Relaxed structures: MgScS2

In MgScS2, every Mg atom was replaced by Zn or Cd. Each began in the structure of MgScS2, and the atoms and the lattice relaxed within its symmetry.

MgScS2 (R-3m), relaxed in AM05 (VASP):
{"group": "R-3m", "cell": {"a": 3.604, "c": 18.447}, "sites": [["Mg", "3a", 0, 0, 0], ["S", "6c", 0, 0, 0.2519], ["Sc", "3b", 0, 0, 0.5]]}

MgScS2 (R-3m), relaxed in BEEF-vdW (VASP):
{"group": "R-3m", "cell": {"a": 3.654, "c": 18.666}, "sites": [["Mg", "3a", 0, 0, 0], ["S", "6c", 0, 0, 0.2524], ["Sc", "3b", 0, 0, 0.5]]}

MgScS2 (R-3m), relaxed in HISS (our DFT code):
{"group": "R-3m", "cell": {"a": 3.618, "c": 18.463}, "sites": [["Mg", "3a", 0, 0, 0], ["S", "6c", 0, 0, 0.252], ["Sc", "3b", 0, 0, 0.5]]}

MgScS2 (R-3m), relaxed in LDA (CP2K):
{"group": "R-3m", "cell": {"a": 3.57, "c": 18.465}, "sites": [["Mg", "3a", 0, 0, 0], ["S", "6c", 0, 0, 0.2508], ["Sc", "3b", 0, 0, 0.5]]}

ZnScS2 (R-3m), relaxed in PBEsol (our DFT code):
{"group": "R-3m", "cell": {"a": 3.531, "c": 18.805}, "sites": [["S", "6c", 0, 0, 0.2516], ["Sc", "3b", 0, 0, 0.5], ["Zn", "3a", 0, 0, 0]]}

ZnScS2 (R-3m), relaxed in AM05 (VASP):
{"group": "R-3m", "cell": {"a": 3.535, "c": 18.828}, "sites": [["S", "6c", 0, 0, 0.2517], ["Sc", "3b", 0, 0, 0.5], ["Zn", "3a", 0, 0, 0]]}

ZnScS2 (R-3m), relaxed in BEEF-vdW (VASP):
{"group": "R-3m", "cell": {"a": 3.655, "c": 19.381}, "sites": [["S", "6c", 0, 0, 0.2465], ["Sc", "3b", 0, 0, 0.5], ["Zn", "3a", 0, 0, 0]]}

ZnScS2 (R-3m), relaxed in SCAN (GPAW):
{"group": "R-3m", "cell": {"a": 3.583, "c": 18.923}, "sites": [["S", "6c", 0, 0, 0.2508], ["Sc", "3b", 0, 0, 0.5], ["Zn", "3a", 0, 0, 0]]}

ZnScS2 (R-3m), relaxed in HISS (our DFT code):
{"group": "R-3m", "cell": {"a": 3.57, "c": 19.014}, "sites": [["S", "6c", 0, 0, 0.25], ["Sc", "3b", 0, 0, 0.5], ["Zn", "3a", 0, 0, 0]]}

ZnScS2 (R-3m), relaxed in HSE06 (our DFT code):
{"group": "R-3m", "cell": {"a": 3.575, "c": 19.063}, "sites": [["S", "6c", 0, 0, 0.25], ["Sc", "3b", 0, 0, 0.5], ["Zn", "3a", 0, 0, 0]]}

ZnScS2 (R-3m), relaxed in LDA (CP2K):
{"group": "R-3m", "cell": {"a": 3.5, "c": 18.625}, "sites": [["S", "6c", 0, 0, 0.2516], ["Sc", "3b", 0, 0, 0.5], ["Zn", "3a", 0, 0, 0]]}

CdScS2 (R-3m), unstable to distortion according to a learned potential, relaxed in PBEsol (our DFT code):
{"group": "R-3m", "cell": {"a": 3.638, "c": 20.212}, "sites": [["Cd", "3a", 0, 0, 0], ["S", "6c", 0, 0, 0.2415], ["Sc", "3b", 0, 0, 0.5]]}

CdScS2 (R-3m), unstable to distortion according to a learned potential, relaxed in AM05 (VASP):
{"group": "R-3m", "cell": {"a": 3.647, "c": 20.34}, "sites": [["Cd", "3a", 0, 0, 0], ["S", "6c", 0, 0, 0.2408], ["Sc", "3b", 0, 0, 0.5]]}

CdScS2 (R-3m), unstable to distortion according to a learned potential, relaxed in SCAN (GPAW):
{"group": "R-3m", "cell": {"a": 3.695, "c": 20.474}, "sites": [["Cd", "3a", 0, 0, 0], ["S", "6c", 0, 0, 0.2398], ["Sc", "3b", 0, 0, 0.5]]}

CdScS2 (R-3m), unstable to distortion according to a learned potential, relaxed in HSE06 (our DFT code):
{"group": "R-3m", "cell": {"a": 3.687, "c": 21.071}, "sites": [["Cd", "3a", 0, 0, 0], ["S", "6c", 0, 0, 0.2366], ["Sc", "3b", 0, 0, 0.5]]}

CdScS2 (R-3m), unstable to distortion according to a learned potential, relaxed in LDA (CP2K):
{"group": "R-3m", "cell": {"a": 3.609, "c": 20.281}, "sites": [["Cd", "3a", 0, 0, 0], ["S", "6c", 0, 0, 0.2397], ["Sc", "3b", 0, 0, 0.5]]}

CdScS2 (R-3m), held on the lattice of MgScS2, relaxed in r2SCAN (our DFT code):
{"group": "R-3m", "cell": {"a": 3.639, "c": 18.509}, "sites": [["Cd", "3a", 0, 0, 0], ["S", "6c", 0, 0, 0.246], ["Sc", "3b", 0, 0, 0.5]]}

CdScS2 (R-3m), held on the lattice of MgScS2, relaxed in PBEsol (our DFT code):
{"group": "R-3m", "cell": {"a": 3.6, "c": 18.428}, "sites": [["Cd", "3a", 0, 0, 0], ["S", "6c", 0, 0, 0.2459], ["Sc", "3b", 0, 0, 0.5]]}

CdScS2 (R-3m), held on the lattice of MgScS2, relaxed in AM05 (VASP):
{"group": "R-3m", "cell": {"a": 3.604, "c": 18.447}, "sites": [["Cd", "3a", 0, 0, 0], ["S", "6c", 0, 0, 0.2458], ["Sc", "3b", 0, 0, 0.5]]}

CdScS2 (R-3m), held on the lattice of MgScS2, relaxed in SCAN (GPAW):
{"group": "R-3m", "cell": {"a": 3.636, "c": 18.508}, "sites": [["Cd", "3a", 0, 0, 0], ["S", "6c", 0, 0, 0.2458], ["Sc", "3b", 0, 0, 0.5]]}

CdScS2 (R-3m), held on the lattice of MgScS2, relaxed in HSE06 (our DFT code):
{"group": "R-3m", "cell": {"a": 3.62, "c": 18.512}, "sites": [["Cd", "3a", 0, 0, 0], ["S", "6c", 0, 0, 0.2457], ["Sc", "3b", 0, 0, 0.5]]}

CdScS2 (R-3m), held on the lattice of MgScS2, relaxed in LDA (CP2K):
{"group": "R-3m", "cell": {"a": 3.571, "c": 18.464}, "sites": [["Cd", "3a", 0, 0, 0], ["S", "6c", 0, 0, 0.2447], ["Sc", "3b", 0, 0, 0.5]]}
